Computed properties of TlCdInI6 (P312)

TlCdInI6 was modelled from TlCdInBr6 (P312) by replacing Br by I.

Method
Our DFT code relaxed the cell in HSE06, with our DFT code's soft PAW datasets, plane waves to 420 eV, Gaussian smearing of 0.02 eV, and energies, forces and stresses corrected to twice the k-points along each axis by r2SCAN's change. A copy was also relaxed with r2SCAN (our DFT code) and the machine-learned potential MACE-MPA-0.

Computing times, on virtual CPUs of a shared AMD EPYC server
Method | k-points | One run
HSE06 (our DFT code) | 3×3×3 | 71 s on 2 CPUs
r2SCAN (our DFT code) | 4×4×3 | 61 s on 1 CPU
r2SCAN+rVV10 (VASP) | 4×4×3 | not given
DD-r2SCANH (VASP) | 2×2×2 | not given
MACE-MPA-0 | n/a | under 1 s on 1 CPU
One run is the wall time to compute the 9-atom cell from scratch, at fixed geometry with those k-points, plus any analysis of its bands, orbitals and charges, which differs between methods. One run of DD-r2SCANH (VASP) leaves out the run for its permittivity. Semilocal runs correct the energies, forces and stresses of HSE06 (our DFT code) for a coarse k-mesh, and a single run's time leaves them out.

Spin-orbit coupling is left out of the properties listed below, though the crystal holds I and Tl. The formation energy's elemental references include the I2 molecule.

Properties
Property | HSE06 | r2SCAN | MACE-MPA-0
Band gap (eV) | 2.26 | 1.68 | n/a
Formation energy (eV/atom) | −0.741 | −0.827 | −0.710
Volume per atom (Å³) | 43.67 | 42.83 | 45.02
Bulk modulus (GPa) | n/a | n/a | 10

Local-orbital LDA in the program SIESTA disagrees on the volume per atom, giving 37.33 Å³. The hybrid DD-r2SCANH in the program VASP disagrees on the band gap, giving 2.99 eV.

Stability
At 0 K, HSE06 finds no imaginary vibration at the zone centre, though PBEsol in our DFT code finds a vibration that is very soft or unstable.

Structure
data_TlCdInI6
_symmetry_space_group_name_H-M 'P312'
_symmetry_Int_Tables_number 149
_cell_length_a 7.638
_cell_length_b 7.638
_cell_length_c 7.781
_cell_angle_alpha 90
_cell_angle_beta 90
_cell_angle_gamma 120
loop_
_atom_site_label
_atom_site_fract_x
_atom_site_fract_y
_atom_site_fract_z
I1 0.6381 0.007 0.2817
Cd1 0.3333 0.6667 0.5
In1 0.6667 0.3333 0.5
Tl1 0 0 0